Relaxed structures: Tl3GeF7

In Tl3GeF7, a fraction x of the Ge atoms was replaced by Si. Every composition used one cell of 22 atoms with 2 of these sites, and the atoms and the lattice relaxed.

Tl6SiGeF14 (Cmmm), unstable to distortion according to a learned potential, relaxed in PBEsol (VASP):
{"group": "Cmmm", "cell": {"a": 11.176, "b": 11.184, "c": 5.856}, "sites": [["F", "4f", 0.25, 0.25, 0.5], ["F", "4g", 0.1626, 0.5, 0], ["F", "4i", 0, 0.1528, 0], ["F", "8n", 0, 0.3862, 0.2213], ["F", "8o", 0.1075, 0, 0.2075], ["Ge", "2b", 0, 0.5, 0], ["Si", "2a", 0, 0, 0], ["Tl", "4e", 0.25, 0.25, 0], ["Tl", "4h", 0.1991, 0.5, 0.5], ["Tl", "4j", 0, 0.1929, 0.5]]}

Tl3SiF7 (P4/mbm), unstable to distortion according to a learned potential, relaxed in PBEsol (VASP):
{"group": "P4/mbm", "cell": {"a": 7.855, "c": 5.822}, "sites": [["F", "2b", 0, 0, 0.5], ["F", "4g", 0.1538, 0.3462, 0], ["F", "8k", 0.1082, 0.6082, 0.2085], ["Si", "2d", 0, 0.5, 0], ["Tl", "2a", 0, 0, 0], ["Tl", "4h", 0.1964, 0.3036, 0.5]]}
